Crystal record: Sc3AlIr4 (Im-3m)

This crystal was built from ScIr (Pm-3m) by replacing 25% of the Sc by Al in an ordered pattern.

We optimised the atoms and lattice with plane-wave PBEsol in VASP, keeping the symmetry. For comparison we relaxed it with the machine-learned potential PET-OMAD-S.

Computing times, on virtual CPUs of a shared Intel Xeon server
Method | k-points | One run
PBEsol (VASP) | 9×9×9 | 68 s on 1 CPU
TPSS (VASP) | 9×9×9 | 7.9 min on 1 CPU
PET-OMAD-S | n/a | under 1 s on 1 CPU
One run is the wall time to compute the 8-atom cell from scratch, at fixed geometry with those k-points, plus any analysis of its bands, orbitals and charges, which differs between methods.

The thermal expansion is from quasi-harmonic theory to first order, for the perfect crystal. Against 85 measured crystals, PBEsol's mean coefficient was typically 8% off in insulators and 12% in metals, mostly too low, and one time in ten a quarter off or more. The phonons were computed in supercells, with k-meshes of their own and a smearing of 0.3 eV. The learned potential's expansion is only a rough guide: typically 10% off PBEsol's, and at times a third or more. A metal's electrons add a small part, which the learned potential leaves out. The heat capacity is that of harmonic phonons and any free electrons at the static lattice, with the work of expansion. Against 97 measured crystals, PBEsol's heat capacity was typically 1.5% off, and one time in ten 5% or more.

Formation energy (eV/atom): PBEsol gives −0.991, PET-OMAD-S gives −0.978
Volume per atom (Å³): PBEsol gives 15.46, PET-OMAD-S gives 15.43
Mean linear thermal expansion coefficient at 300 K (10⁻⁶/K): PBEsol gives 7.69, PET-OMAD-S gives 7.94
Heat capacity at constant pressure at 300 K (J/(K·mol of atoms)): PBEsol gives 23.3, PET-OMAD-S gives 23.3

It has no band gap in PBEsol, and the states at the Fermi level are mainly Ir d.

At 0 K, PBEsol finds no imaginary vibration at the zone centre. Its PBEsol energy of mixing from ScIr and AlIr in the Pm-3m structure is +3 meV/atom.

The crystal is cubic (Im-3m). Its primitive cell in JSON:
{"lattice_angstrom": [[3.1387, 3.1387, 3.1387], [-3.1387, 3.1387, -3.1387], [-3.1387, -3.1387, 3.1387]], "species": ["Al", "Sc", "Sc", "Sc", "Ir", "Ir", "Ir", "Ir"], "fractional": [[0.5, 0.0, 0.0], [0.5, 0.5, 0.5], [0.0, 0.0, 0.5], [0.0, 0.5, 0.0], [0.0, 0.0, 0.0], [0.0, 0.5, 0.5], [0.5, 0.0, 0.5], [0.5, 0.5, 0.0]]}